Relaxed structures: HfO2

In HfO2, a fraction x of the Hf atoms was replaced by Zr. Every composition used one cell of 12 atoms with 4 of these sites, and the atoms and the lattice relaxed.

HfO2 (Pnma), relaxed in TM (VASP):
{"group": "Pnma", "cell": {"a": 5.536, "b": 3.289, "c": 6.449}, "sites": [["Hf", "4c", 0.2457, 0.25, 0.8873], ["O", "4c", 0.025, 0.75, 0.6619], ["O", "4c", 0.141, 0.75, 0.0735]]}

HfZrO4 (Pmn21), relaxed in r2SCAN (our DFT code):
{"group": "Pmn2_1", "cell": {"a": 3.333, "b": 5.558, "c": 6.484}, "sites": [["Hf", "2a", 0, 0.4987, 0.6078], ["O", "2a", 0, 0.1131, 0.5759], ["O", "2a", 0, 0.2275, 0.1607], ["O", "2a", 0, 0.6078, 0.9244], ["O", "2a", 0, 0.7269, 0.3411], ["Zr", "2a", 0, 0.9971, 0.8902]]}

HfZrO4 (Pmn21), relaxed in TM (VASP):
{"group": "Pmn2_1", "cell": {"a": 3.314, "b": 5.565, "c": 6.478}, "sites": [["Hf", "2a", 0, 0.4964, 0.6114], ["O", "2a", 0, 0.1121, 0.574], ["O", "2a", 0, 0.2267, 0.1625], ["O", "2a", 0, 0.6065, 0.9266], ["O", "2a", 0, 0.7231, 0.3385], ["Zr", "2a", 0, 0.9955, 0.887]]}

ZrO2 (Pnma), relaxed in TM (VASP):
{"group": "Pnma", "cell": {"a": 5.595, "b": 3.338, "c": 6.505}, "sites": [["O", "4c", 0.0256, 0.75, 0.6623], ["O", "4c", 0.1406, 0.75, 0.0738], ["Zr", "4c", 0.246, 0.25, 0.8881]]}
